Relaxed structures: SrRuO3

In SrRuO3, every Ru atom was replaced by Zr, Sn or Hf. Each began in the structure of SrRuO3, and the atoms and the lattice relaxed within its symmetry.

SrZrO3 (Imma), relaxed in PBE:
{"group": "Imma", "cell": {"a": 5.865, "b": 8.232, "c": 5.87}, "sites": [["O", "4e", 0, 0.25, 0.5826], ["O", "8g", 0.25, 0.0453, 0.25], ["Sr", "4e", 0, 0.25, 0.0113], ["Zr", "4b", 0, 0, 0.5]]}

SrSnO3 (Imma), relaxed in PBE:
{"group": "Imma", "cell": {"a": 5.785, "b": 8.148, "c": 5.828}, "sites": [["O", "4e", 0, 0.25, 0.5805], ["O", "8g", 0.25, 0.0451, 0.25], ["Sn", "4b", 0, 0, 0.5], ["Sr", "4e", 0, 0.25, 0.0098]]}

SrHfO3 (Imma), relaxed in PBE:
{"group": "Imma", "cell": {"a": 5.839, "b": 8.198, "c": 5.845}, "sites": [["Hf", "4b", 0, 0, 0.5], ["O", "4e", 0, 0.25, 0.5784], ["O", "8g", 0.25, 0.0426, 0.25], ["Sr", "4e", 0, 0.25, 0.0098]]}

SrZrO3 (Imma), held on the lattice of SrRuO3, relaxed in PBE:
{"group": "Imma", "cell": {"a": 5.567, "b": 7.877, "c": 5.661}, "sites": [["O", "4e", 0, 0.25, 0.5952], ["O", "8g", 0.25, 0.0533, 0.25], ["Sr", "4e", 0, 0.25, 0.0104], ["Zr", "4b", 0, 0, 0.5]]}
